LaCuAl5 (P4/mmm)

LaCuAl5 was derived from LaIrAl5 (P4/mmm) by replacing Ir by Cu.

How was it computed?
Our DFT code relaxed the cell in r2SCAN, with our DFT code's soft PAW datasets, plane waves to 500 eV, Gaussian smearing of 0.1 eV. A copy was also relaxed with PBEsol (our DFT code).

Computing times, on virtual CPUs of a shared AMD EPYC server
Method | k-points | One run
r2SCAN (our DFT code) | 9×9×5 | 41 s on 1 CPU
PBEsol (our DFT code) | 9×9×5 | 15 s on 1 CPU
SCAN+rVV10 (VASP) | 9×9×5 | not given
r2SCAN+SOC (our DFT code) | 9×9×5 | 52 s on 1 CPU
HSE06 (our DFT code) | 7×7×4 | 39 s on 2 CPUs
N12-SX (VASP) | 8×8×4 | not given
One run is the wall time to compute the 7-atom cell from scratch, at fixed geometry with those k-points, plus any analysis of its bands, orbitals and charges, which differs between methods. N12-SX (VASP) takes its exact exchange from every second k-point along each axis.

The resistivity is only the part that phonons cause in a perfect, ordered crystal, by the Boltzmann equation with harmonic phonons and no thermal expansion. In tests, half of 74 compounds measured 1.1 to 2 times r2SCAN's value, or 1.2 to 2.1 times PBEsol's, in part from their defects. A quarter measured more, carbides often several times as much, and a few about a third less than was computed. The mean over directions is the inverse of the mean conductivity, and is near a polycrystal's value.

Where are the atoms?
The crystal is tetragonal (P4/mmm). Its primitive cell in extended XYZ format, in Å:
7
Lattice="4.3693 0 0 0 4.3693 0 0 0 7.0207" pbc="T T T"
Al 2.185 2.185 0
Al 0 2.185 2.166
Al 0 2.185 4.854
Al 2.185 0 2.166
Al 2.185 0 4.854
La 0 0 0
Cu 0 0 3.51

What is known of its stability?
At 0 K, r2SCAN finds no imaginary vibration in a supercell of 126 atoms, though the machine-learned potential PET-OMAD-S finds it unstable, with imaginary vibration in a supercell of 56 atoms (down to 66i cm⁻¹).

What does the calculation predict?
Formation energy (eV/atom): r2SCAN gives −0.224, PBEsol gives −0.230
Volume per atom (Å³): r2SCAN gives 19.15, PBEsol gives 18.83
Resistivity from phonons at 300 K (mean over directions), in μΩ cm: r2SCAN gives 21.0, PBEsol gives 20.3
Bulk modulus (GPa): PBEsol gives 77

It has no band gap in r2SCAN. It has none in HSE06 or N12-SX either. Local-orbital vdW-DF in the program SIESTA disagrees on the volume per atom, giving 20.58 Å³.